Relaxed structures: Na2CrMoO4

In Na2CrMoO4, one Mo atom in 4 was replaced by Sb or W. All runs used one cell of 32 atoms, in which the atoms and the lattice relaxed.

Na2CrMoO4 (P2/m), spin-polarized, relaxed in r2SCAN (doubtful):
{"group": "P2/m", "cell": {"a": 5.308, "b": 2.97, "c": 5.668, "beta": 107.33}, "sites": [["Cr", "1f", 0, 0.5, 0.5], ["Mo", "1g", 0.5, 0, 0.5], ["Na", "1a", 0, 0, 0], ["Na", "1e", 0.5, 0.5, 0], ["O", "2m", 0.2206, 0, 0.7009], ["O", "2n", 0.2447, 0.5, 0.2842]]}

Na2CrMoO4 (P2/m), spin-polarized, relaxed in PBEsol (doubtful):
{"group": "P2/m", "cell": {"a": 5.044, "b": 2.926, "c": 5.796, "beta": 106.85}, "sites": [["Cr", "1f", 0, 0.5, 0.5], ["Mo", "1g", 0.5, 0, 0.5], ["Na", "1a", 0, 0, 0], ["Na", "1e", 0.5, 0.5, 0], ["O", "2m", 0.2211, 0, 0.7044], ["O", "2n", 0.2478, 0.5, 0.2781]]}

Na2CrMoO4 (P2/m), spin-polarized, relaxed in r2SCAN+rVV10 (doubtful):
{"group": "P2/m", "cell": {"a": 5.448, "b": 2.962, "c": 5.572, "beta": 107.67}, "sites": [["Cr", "1f", 0, 0.5, 0.5], ["Mo", "1g", 0.5, 0, 0.5], ["Na", "1a", 0, 0, 0], ["Na", "1e", 0.5, 0.5, 0], ["O", "2m", 0.2233, 0, 0.6987], ["O", "2n", 0.2431, 0.5, 0.2888]]}

Sb substituting for Mo in Na2CrMoO4 (P2/m), 1 in 4, spin-polarized, relaxed in r2SCAN (doubtful):
{"group": "C2/m", "cell": {"a": 10.935, "b": 12.166, "c": 6.528, "beta": 124.75}, "sites": [["Cr", "8j", 0.2488, 0.3747, 0.4997], ["Mo", "2d", 0, 0.5, 0.5], ["Mo", "4h", 0, 0.2604, 0.5], ["Na", "2a", 0, 0, 0], ["Na", "2b", 0, 0.5, 0], ["Na", "4g", 0, 0.2541, 0], ["Na", "8j", 0.2494, 0.3735, 0.9995], ["O", "4i", 0.2394, 0.5, 0.7009], ["O", "4i", 0.2499, 0, 0.705], ["O", "8j", 0.0229, 0.3774, 0.2874], ["O", "8j", 0.0247, 0.1353, 0.2899], ["O", "8j", 0.2358, 0.2512, 0.6948], ["Sb", "2c", 0, 0, 0.5]]}

Sb substituting for Mo in Na2CrMoO4 (P2/m), 1 in 4, spin-polarized, relaxed in PBEsol (doubtful):
{"group": "C2/m", "cell": {"a": 10.87, "b": 11.974, "c": 6.562, "beta": 124.64}, "sites": [["Cr", "8j", 0.249, 0.3751, 0.4983], ["Mo", "2d", 0, 0.5, 0.5], ["Mo", "4h", 0, 0.2678, 0.5], ["Na", "2a", 0, 0, 0], ["Na", "2b", 0, 0.5, 0], ["Na", "4g", 0, 0.2538, 0], ["Na", "8j", 0.2497, 0.3735, 0.0002], ["O", "4i", 0.2402, 0.5, 0.7005], ["O", "4i", 0.2496, 0, 0.7053], ["O", "8j", 0.023, 0.3788, 0.2839], ["O", "8j", 0.0231, 0.1388, 0.293], ["O", "8j", 0.2338, 0.2524, 0.6923], ["Sb", "2c", 0, 0, 0.5]]}

Sb substituting for Mo in Na2CrMoO4 (P2/m), 1 in 4, spin-polarized, relaxed in r2SCAN+rVV10:
{"group": "C2/m", "cell": {"a": 10.957, "b": 12.04, "c": 6.531, "beta": 125.15}, "sites": [["Cr", "8j", 0.2498, 0.1257, 0.502], ["Mo", "2d", 0, 0.5, 0.5], ["Mo", "4h", 0, 0.2656, 0.5], ["Na", "2a", 0, 0, 0], ["Na", "2b", 0, 0.5, 0], ["Na", "4g", 0, 0.2541, 0], ["Na", "8j", 0.2497, 0.3736, 0.9998], ["O", "4i", 0.2395, 0.5, 0.6978], ["O", "4i", 0.2492, 0, 0.7076], ["O", "8j", 0.0224, 0.1373, 0.2898], ["O", "8j", 0.0254, 0.379, 0.2854], ["O", "8j", 0.2361, 0.2522, 0.6961], ["Sb", "2c", 0, 0, 0.5]]}

W substituting for Mo in Na2CrMoO4 (P2/m), 1 in 4, spin-polarized, relaxed in r2SCAN (doubtful):
{"group": "C2/m", "cell": {"a": 10.793, "b": 11.885, "c": 6.524, "beta": 124.62}, "sites": [["Cr", "8j", 0.2484, 0.376, 0.5013], ["Mo", "2d", 0, 0.5, 0.5], ["Mo", "4h", 0, 0.2438, 0.5], ["Na", "2a", 0, 0, 0], ["Na", "2b", 0, 0.5, 0], ["Na", "4g", 0, 0.2498, 0], ["Na", "8j", 0.2495, 0.3748, 0.999], ["O", "4i", 0.2394, 0.5, 0.7036], ["O", "4i", 0.2401, 0, 0.7], ["O", "8j", 0.0201, 0.3725, 0.2901], ["O", "8j", 0.0232, 0.1225, 0.2854], ["O", "8j", 0.2375, 0.2487, 0.6967], ["W", "2c", 0, 0, 0.5]]}

W substituting for Mo in Na2CrMoO4 (P2/m), 1 in 4, spin-polarized, relaxed in r2SCAN+rVV10 (doubtful):
{"group": "C2/m", "cell": {"a": 10.761, "b": 11.836, "c": 6.501, "beta": 124.71}, "sites": [["Cr", "8j", 0.2484, 0.376, 0.5013], ["Mo", "2d", 0, 0.5, 0.5], ["Mo", "4h", 0, 0.2438, 0.5], ["Na", "2a", 0, 0, 0], ["Na", "2b", 0, 0.5, 0], ["Na", "4g", 0, 0.2498, 0], ["Na", "8j", 0.2496, 0.3747, 0.999], ["O", "4i", 0.24, 0.5, 0.705], ["O", "4i", 0.2406, 0, 0.7014], ["O", "8j", 0.0197, 0.3725, 0.2888], ["O", "8j", 0.0227, 0.1226, 0.2839], ["O", "8j", 0.238, 0.2487, 0.6978], ["W", "2c", 0, 0, 0.5]]}
